Relaxed structures: Ba5Pd2Sn

In Ba5Pd2Sn, one Ba atom in 20 (site 3 of 3) was replaced by K or Sr. All runs used one cell of 32 atoms, in which the atoms and the lattice relaxed.

Ba5Pd2Sn (Fmmm), relaxed in PBEsol:
{"group": "Fmmm", "cell": {"a": 12.065, "b": 12.074, "c": 15.743}, "sites": [["Ba", "8e", 0.25, 0.25, 0], ["Ba", "16m", 0, 0.1726, 0.1346], ["Ba", "16n", 0.1731, 0, 0.3644], ["Pd", "8g", 0.119, 0, 0], ["Pd", "8h", 0, 0.1172, 0.5], ["Sn", "8f", 0.25, 0.25, 0.25]]}

Ba5Pd2Sn (Fmmm), relaxed in HISS:
{"group": "Fmmm", "cell": {"a": 12.395, "b": 12.518, "c": 15.975}, "sites": [["Ba", "8e", 0.25, 0.25, 0], ["Ba", "16m", 0, 0.1708, 0.3617], ["Ba", "16n", 0.172, 0, 0.1375], ["Pd", "8g", 0.1187, 0, 0.5], ["Pd", "8h", 0, 0.1184, 0], ["Sn", "8f", 0.25, 0.25, 0.25]]}

K substituting for Ba (site 3 of 3) in Ba5Pd2Sn (Fmmm), 1 in 20, spin-polarized, relaxed in PBEsol:
32
Lattice="4.2915 -4.2915 -7.8804 4.2534 -4.2534 7.8389 -8.5111 -8.5111 0" pbc="T T T"
Ba -4.059 -12.716 -7.728
Ba -0.05 -8.708 -7.728
Ba 1.532 -5.788 -5.787
K -1.371 -11.395 -5.564
Sn 0.043 -8.487 -3.945
Sn 4.231 -4.298 -3.945
Ba -2.78 -9.987 -2.23
Ba 2.817 -7.072 -2.157
Ba -1.476 -14.299 -2.147
Ba 1.533 -11.29 -2.147
Ba -1.465 -5.728 -2.139
Ba 1.473 -2.791 -2.139
Pd 0.94 -13.707 -0.144
Pd -1.045 -11.722 -0.074
Pd -5.225 -9.545 -0.088
Pd -3.222 -7.541 -0.088
Ba -4.243 -12.748 -0.033
Pd 3.281 -9.543 -0.034
Ba -0.018 -8.523 -0.033
Pd 5.288 -7.537 -0.034
Pd 1.05 -5.305 -0.009
Pd -0.981 -3.275 0.007
Ba -1.451 -14.238 2.08
Ba 1.472 -11.316 2.08
Ba -2.838 -9.929 2.077
Ba 2.824 -7.08 2.096
Ba -1.442 -5.725 2.112
Ba 1.469 -2.814 2.112
Sn -4.236 -12.75 3.894
Sn -0.017 -8.531 3.894
Ba -1.493 -11.274 5.692
Ba 1.527 -5.783 5.766

K substituting for Ba (site 3 of 3) in Ba5Pd2Sn (Fmmm), 1 in 20, spin-polarized, relaxed in r2SCAN (doubtful):
32
Lattice="4.4079 -4.4079 -7.9878 4.3606 -4.3606 7.9371 -8.6731 -8.6731 0" pbc="T T T"
Ba -4.09 -12.98 -7.828
Ba -0.03 -8.92 -7.828
Ba 1.553 -5.89 -5.827
K -1.346 -11.664 -5.642
Sn 0.088 -8.678 -4.002
Sn 4.342 -4.424 -4.002
Ba -2.794 -10.216 -2.318
Ba -1.445 -14.619 -2.21
Ba 1.609 -11.565 -2.21
Ba 2.92 -7.257 -2.218
Ba -1.476 -5.835 -2.196
Ba 1.499 -2.861 -2.196
Pd 1.009 -14.019 -0.15
Ba -4.292 -13.014 -0.062
Pd -0.998 -12.012 -0.069
Pd -5.289 -9.741 -0.087
Ba 0.004 -8.718 -0.062
Pd -3.268 -7.72 -0.087
Pd 3.383 -9.765 -0.033
Pd 5.428 -7.72 -0.033
Pd 1.061 -5.398 -0.004
Pd -0.981 -3.355 0.01
Ba -1.424 -14.541 2.135
Ba 1.531 -11.585 2.135
Ba -2.86 -10.149 2.135
Ba 2.895 -7.232 2.152
Ba -1.457 -5.846 2.163
Ba 1.51 -2.879 2.163
Sn -4.303 -13.026 3.943
Sn 0.016 -8.707 3.943
Ba -1.444 -11.566 5.722
Ba 1.548 -5.885 5.825

Sr substituting for Ba (site 3 of 3) in Ba5Pd2Sn (Fmmm), 1 in 20, relaxed in PBEsol:
32
Lattice="4.2755 -4.2755 -7.8396 4.2686 -4.2686 7.8321 -8.5031 -8.5031 0" pbc="T T T"
Ba -4.203 -12.77 -7.806
Ba 0.015 -8.552 -7.806
Sr -1.436 -11.319 -5.691
Ba 1.485 -5.737 -5.719
Sn -4.204 -12.731 -3.947
Sn -0.023 -8.551 -3.947
Ba 2.797 -7.049 -2.176
Ba -1.445 -14.257 -2.131
Ba 1.502 -11.31 -2.131
Ba -2.76 -9.994 -2.118
Ba -1.452 -5.739 -2.13
Ba 1.488 -2.8 -2.13
Pd 1.055 -13.81 -0.001
Pd -0.975 -11.78 -0.03
Pd -5.265 -9.481 0.049
Pd 3.283 -9.521 -0.032
Ba 0.018 -8.522 0.015
Pd -3.274 -7.49 0.049
Pd 5.269 -7.535 -0.032
Pd 1.041 -5.292 -0.019
Ba 4.271 -4.27 0.015
Pd -0.999 -3.252 -0.002
Ba -1.415 -14.248 2.088
Ba 1.494 -11.34 2.088
Ba -2.796 -9.959 2.139
Ba 2.818 -7.07 2.124
Ba -1.471 -5.735 2.109
Ba 1.483 -2.781 2.109
Sn -4.212 -12.76 3.907
Sn 0.006 -8.543 3.907
Ba 1.512 -5.763 5.707
Ba -1.448 -11.307 5.751

Sr substituting for Ba (site 3 of 3) in Ba5Pd2Sn (Fmmm), 1 in 20, relaxed in r2SCAN:
32
Lattice="4.3751 -4.3751 -7.9884 4.3563 -4.3563 7.9678 -8.671 -8.671 0" pbc="T T T"
Sr -1.464 -11.543 -5.773
Ba 1.537 -5.872 -5.829
Sn -4.284 -12.986 -4.028
Sn -0.021 -8.722 -4.028
Ba 2.856 -7.192 -2.253
Ba -1.469 -14.567 -2.201
Ba 1.56 -11.537 -2.201
Ba -2.787 -10.22 -2.165
Ba -1.471 -5.854 -2.202
Ba 1.519 -2.864 -2.202
Pd 1.074 -14.08 -0.018
Pd -0.973 -12.033 -0.05
Pd 3.365 -9.703 -0.042
Ba -8.616 -8.684 0.027
Ba 0.041 -8.672 0.008
Pd 5.367 -7.7 -0.042
Pd 1.054 -5.39 -0.021
Ba -4.323 -4.39 0.027
Ba 4.337 -4.376 0.008
Pd -0.998 -3.338 -0.002
Pd -5.363 -9.648 0.067
Pd -3.358 -7.644 0.067
Ba -1.437 -14.562 2.114
Ba 1.556 -11.569 2.114
Ba -2.838 -10.169 2.186
Ba 2.885 -7.22 2.185
Ba -1.507 -5.859 2.164
Ba 1.523 -2.828 2.164
Sn -4.272 -13.017 3.981
Sn 0.011 -8.734 3.981
Ba 1.53 -5.865 5.796
Ba -1.467 -11.54 5.861

Sr substituting for Ba (site 3 of 3) in Ba5Pd2Sn (Fmmm), 1 in 20, relaxed in HSE06:
32
Lattice="4.4229 -4.4229 -7.9907 4.4041 -4.4041 7.9703 -8.7002 -8.7002 0" pbc="T T T"
Sr -1.409 -11.641 -5.784
Ba 1.554 -5.904 -5.812
Sn -4.262 -13.088 -4.025
Sn 0.038 -8.788 -4.025
Ba -1.405 -14.633 -2.215
Ba 1.583 -11.645 -2.215
Ba -2.803 -10.247 -2.209
Ba 2.941 -7.291 -2.24
Ba -1.458 -5.886 -2.197
Ba 1.536 -2.892 -2.197
Pd 1.138 -14.189 -0.006
Pd -0.95 -12.1 -0.027
Pd 3.408 -9.825 -0.029
Pd -5.376 -9.719 0.048
Ba 0.075 -8.758 -0.005
Ba -8.671 -8.691 0.013
Pd 5.475 -7.758 -0.029
Pd -3.331 -7.675 0.048
Pd 1.087 -5.437 -0.016
Ba -4.359 -4.379 0.013
Ba 4.408 -4.425 -0.005
Pd -0.993 -3.357 0.003
Ba -1.394 -14.645 2.157
Ba 1.595 -11.656 2.157
Ba -2.834 -10.217 2.196
Ba 2.947 -7.297 2.188
Ba -1.493 -5.898 2.178
Ba 1.547 -2.857 2.178
Sn -4.274 -13.109 3.985
Sn 0.059 -8.776 3.985
Ba -1.412 -11.638 5.816
Ba 1.536 -5.886 5.765
